Crystal record: Gd4Ni3C5 (C2/m)

The starting structure is that of Ca4Ni3C5 (C2/m), with Ca replaced by Gd.

Method
VASP relaxed the atoms and the lattice in PBE+U, with PBE PAW potentials (C, Ni_pv, Gd), a 520 eV cutoff, Gaussian smearing of 0.1 eV, U = 6 eV on Gd f and 8×8×3 k-points along the computed cell's own vectors. The spins are collinear and spin–orbit coupling is left out, so no moment has an orbital part. An atom's moment is the part within a sphere round it, so the atoms' moments needn't add up to the cell's. In a test, a search of spin orders like the one below ended with antiparallel spins for three in four known antiferromagnets, and with parallel ones for seven in eight ferromagnets.

Computing times, on virtual CPUs of a shared Intel Xeon server
Method | k-points | Work | Runs | Total CPU time
PBE+U (VASP) | 8×8×3 | 1 cell of 12 atoms, relaxed | 7 | 47 h
A total includes any relaxation, mostly from another method's geometry, and further runs for band edges, spin states, other properties or references, whose cells and meshes can differ.

The PBE+U formation energy is against the pure elements, each relaxed by the same method, and has no fitted corrections. In a test on known compounds, such values lay typically 0.05 eV per atom from measured enthalpies, and over 0.18 in one case of ten. It doesn't show whether the crystal is stable against other compounds.

Results
Net spin moment of the 12-atom cell: PBE+U gives 28.88 μB
Formation energy: PBE+U gives −0.280 eV/atom
Volume: PBE+U gives 15.25 Å³ per atom

In PBE+U the state given has parallel spins, and no gap or one of under 0.1 eV. Its spins started with sizes of 1.5 μB on Ni and 7 μB on Gd. The crystal was first relaxed from a start with the spin of Gd opposed to those of the 3d metals, and two other patterns of signs were then tried at that geometry. The first state is the one given. The nearest other had antiparallel spins that cancel, and lay 7 meV per atom of Gd above it. So small a difference leaves the true order open. The relaxation kept the symmetry of the atoms and their starting spins. Any distortions of under 0.02 Å were then averaged out.

Structure
The crystal is monoclinic, C2/m (No. 12), with a = 11.470 Å, b = 3.722 Å, c = 9.348 Å, β = 113.5°. These and the sites are of the conventional cell, and the computed one has 12 atoms.

Element | Site | Position | Spin moment in PBE+U (μB)
C | 4i | 0.3962, 0, 0.3264 | −0.01
C | 2b | 0, 1/2, 0 | −0.02
C | 4i | 0.3031, 0, 0.3812 | −0.04
Ni | 4i | 0.4513, 0, 0.1657 | −0.02
Ni | 2a | 0, 0, 0 | −0.07
Gd | 4i | 0.1045, 0, 0.4074 | 6.91
Gd | 4i | 0.7397, 0, 0.1674 | 6.93